Pu2InSi (P4/mmm)

Pu2InSi was derived from Pu2InGa (Fmmm; itself made from PuGa by substitution) by replacing Ga by Si.

Method
The geometry is from PBEsol (420 eV cutoff) under symmetry constraints. Values from the hybrid HSE06 follow a separate relaxation.

Computing times, on virtual CPUs of a shared Intel Xeon server
Method | k-points | One run
PBEsol | 9×9×4 | 2.1 min on 2 CPUs
r2SCAN | 9×9×4 | 77 s on 4 CPUs
HSE06 | 7×7×3 | 4.2 min on 16 CPUs
One run is the wall time to compute the 8-atom cell from scratch, at fixed geometry with those k-points, plus any analysis of its bands, orbitals and charges, which differs between methods.

A machine-learned potential finds that this structure, once disturbed, distorts and gains at least 16 meV per atom. Several 5f metals to which DFT gives moments, such as δ-Pu and UAl2, really have no magnetic order. Spin-orbit coupling is strong in a 5f shell, and a method leaves it out unless its name or settings say otherwise. Spin-orbit coupling splits 5f bands by about 1 eV, so the gaps, masses and densities of states of a method without it are rough. Energies that count from Pu use its fcc form with parallel spins, and not the stable α phase. PBEsol: Without a Hubbard U, the 5f levels lie too near the Fermi level, and PBEsol's volumes for magnetic 5f compounds are typically 4 to 5% below the measured ones. HSE06: A partly filled 5f shell can settle in one of several states, which need not be the lowest, nor the same in every cell. HSE06 tends to make a metal's bands too wide and its moments too large, so a GGA is often nearer to measurement. The density of states is a broadened average over interpolated bands, and can be 20% or more from the value at the Fermi level itself. Bulk Pu2InSi was computed with one antiparallel order, which can lower its symmetry. At its relaxed geometry under PBEsol, the parallel order ends about 25 meV per magnetic atom lower, so the moment, gap and stability given are not the ground state's.

Structure
The crystal is tetragonal, P4/mmm (No. 123), with a = 4.412 Å, c = 4.476 Å. Its sites are Si 1a (0, 0, 0); In 1c (1/2, 1/2, 0); Pu 2e (0, 1/2, 1/2).

Properties
Method | Formation energy (eV/atom) | Volume per atom (Å³) | Density of states within 0.4 eV of E_F (states/eV per atom)
PBEsol | −0.394 | 21.78 | 2.30
HSE06 | n/a | 24.27 | 0.53

It has no band gap in PBEsol, and the states at the Fermi level are mainly Pu f. It has none in HSE06 either.

Stability
At 0 K, PBEsol finds it unstable against strain, though LDA in a DFT program finds no imaginary vibration at the zone centre.